Crystal record: La2Zn2AlGa (Cm)

This crystal was built from LaZnAl (Imm2) by replacing 50% of the Al by Ga in an ordered pattern.

r2SCAN: meta-GGA DFT (our DFT code), gave the structure
HSE06: hybrid DFT (our DFT code), relaxed for itself
PBEsol: plane-wave DFT (our DFT code), relaxed for itself
PET-MAD-S 1.6: machine-learned potential, relaxed for itself

Computing times, on virtual CPUs of a shared AMD EPYC server
Method | k-points | One run
r2SCAN (our DFT code) | 10×10×10 | 3.3 min on 1 CPU
PBEsol (our DFT code) | 10×10×10 | 2.6 min on 1 CPU
r2SCAN+SOC (our DFT code) | 10×10×10 | 2.5 min on 4 CPUs
HSE12s (our DFT code) | 8×8×8 | 67 s on 8 CPUs
HSE06 (our DFT code) | 8×8×8 | 91 s on 8 CPUs
PET-MAD-S 1.6 | n/a | under 1 s on 1 CPU
One run is the wall time to compute the 6-atom cell from scratch, at fixed geometry with those k-points, plus any analysis of its bands, orbitals and charges, which differs between methods.

HSE06 tends to make a metal's bands too wide and its moments too large, so a GGA is often nearer to measurement. The density of states is a broadened average over interpolated bands, and can be 20% or more from the value at the Fermi level itself.

The crystal is monoclinic (Cm). Its primitive cell in extended XYZ format, in Å:
6
Lattice="2.3254 -3.8689 3.8139 -2.3254 3.8439 3.7885 -2.3254 -3.8439 -3.7885" pbc="T T T"
Ga -2.325 1.479 1.521
Al -2.325 -1.481 1.535
Zn 0 -1.475 2.858
Zn -2.325 -2.406 -0.925
La -2.325 -3.831 -3.77
La 0 -3.862 0.627

Property | r2SCAN | HSE06 | PBEsol | PET-MAD-S 1.6
Formation energy (eV/atom) | −0.542 | −0.558 | −0.484 | −0.566
Volume per atom (Å³) | 22.73 | 23.04 | 21.85 | 22.92
Bulk modulus (GPa) | n/a | 57 | 61 | 49
Density of states within 0.4 eV of E_F (states/eV per atom) | 0.51 | 0.43 | 0.60 | n/a
Shear modulus (GPa) | n/a | 44 | 42 | 30
Debye temperature from elasticity (K) | n/a | 311 | 302 | 258

It has no band gap in r2SCAN. It has none in HSE12s or HSE06 either. PBEsol in the program GPAW has no result, as it didn't converge within the allowed steps. LDA in the program GPAW has no result, as it didn't converge within the allowed steps.

At 0 K, r2SCAN finds no imaginary vibration at the zone centre.